Relaxed structures: LaBr3

In LaBr3, one Br atom in 18 was replaced by Cl, Se or I. All runs used one cell of 24 atoms, in which the atoms and the lattice relaxed.

Cl substituting for Br in LaBr3 (P63/m), 1 in 18, relaxed in r2SCAN:
24
Lattice="8.0432 0.0397 4.5031 -3.9875 6.9559 4.5037 -4.0557 -6.9947 4.5027" pbc="T T T"
Br -1.916 -2.099 3.371
Br 2.766 -0.58 3.361
Br -0.853 2.679 3.365
Br -2.13 -4.888 5.616
La -4.01 -2.344 5.649
La 4.002 -2.291 5.632
Br 5.28 0.639 5.612
Br 1.917 2.104 5.634
Br -3.127 4.258 5.625
La 0.053 4.651 5.605
Br 0.812 -2.666 5.651
Br -2.724 0.568 5.662
La -0.042 -4.619 7.877
Br 3.14 -4.242 7.881
Cl -2.048 -2.239 7.88
Br -5.279 -0.631 7.879
Br 2.775 -0.574 7.899
La -3.988 2.313 7.881
La 4.05 2.347 7.885
Br -0.836 2.717 7.892
Br 2.141 4.888 7.886
Br 0.816 -2.677 10.114
Br -2.737 0.584 10.117
Br 1.937 2.113 10.14

Cl substituting for Br in LaBr3 (P63/m), 1 in 18, relaxed in PBEsol:
24
Lattice="7.8929 0.0349 4.4425 -3.9165 6.8302 4.443 -3.9763 -6.8641 4.4419" pbc="T T T"
Br -1.867 -2.053 3.325
Br 2.704 -0.562 3.314
Br -0.837 2.617 3.323
Br -2.103 -4.807 5.537
Br 5.191 0.616 5.536
Br -3.068 4.196 5.549
La 0.051 4.567 5.53
Br 0.802 -2.603 5.569
La -3.935 -2.3 5.573
La 3.927 -2.25 5.555
Br -2.664 0.554 5.582
Br 1.87 2.054 5.561
La -0.042 -4.532 7.771
Br 3.078 -4.178 7.776
Cl -1.992 -2.195 7.774
Br -5.189 -0.606 7.773
Br 2.71 -0.559 7.794
La -3.916 2.273 7.774
La 3.972 2.299 7.78
Br -0.822 2.654 7.782
Br 2.112 4.804 7.78
Br 0.81 -2.616 9.984
Br -2.676 0.571 9.985
Br 1.883 2.069 10.004

I substituting for Br in LaBr3 (P63/m), 1 in 18, relaxed in r2SCAN:
24
Lattice="8.1406 -0.0747 4.5189 -4.1354 7.0737 4.5197 -4.0051 -6.9972 4.5178" pbc="T T T"
Br -1.92 -2.106 3.395
Br 2.814 -0.662 3.411
Br -0.879 2.772 3.41
Br 0.952 -2.795 5.609
La 4.106 -2.401 5.643
La -4.068 -2.307 5.626
Br -2.878 0.684 5.6
Br 1.919 2.098 5.642
Br -3.26 4.328 5.649
Br -2.094 -4.896 5.665
Br 5.32 0.56 5.675
La -0.08 4.697 5.675
La 0.064 -4.731 7.919
Br 3.239 -4.345 7.91
I -1.732 -1.912 7.907
Br 2.799 -0.677 7.886
Br -5.323 -0.566 7.908
La 4.013 2.302 7.903
La -4.128 2.377 7.905
Br -0.91 2.722 7.885
Br 2.08 4.902 7.899
Br 0.944 -2.782 10.207
Br -2.861 0.667 10.192
Br 1.884 2.093 10.158

I substituting for Br in LaBr3 (P63/m), 1 in 18, relaxed in PBEsol:
24
Lattice="7.9831 -0.0648 4.4606 -4.0481 6.9294 4.4613 -3.9347 -6.8627 4.4594" pbc="T T T"
Br -1.868 -2.062 3.352
Br 2.747 -0.638 3.369
Br -0.87 2.698 3.361
Br 0.93 -2.722 5.545
Br -2.807 0.655 5.532
Br -2.07 -4.801 5.596
La 4.026 -2.351 5.571
La -3.991 -2.266 5.552
Br 5.231 0.546 5.601
Br 1.866 2.061 5.566
Br -3.191 4.254 5.577
La -0.075 4.599 5.601
La 0.062 -4.639 7.817
Br 3.174 -4.273 7.806
I -1.696 -1.873 7.804
Br -5.235 -0.554 7.805
Br 2.736 -0.646 7.782
La -4.042 2.327 7.804
La 3.942 2.266 7.799
Br -0.893 2.65 7.789
Br 2.059 4.811 7.796
Br 1.842 2.048 10.027
Br 0.918 -2.705 10.066
Br -2.793 0.637 10.056
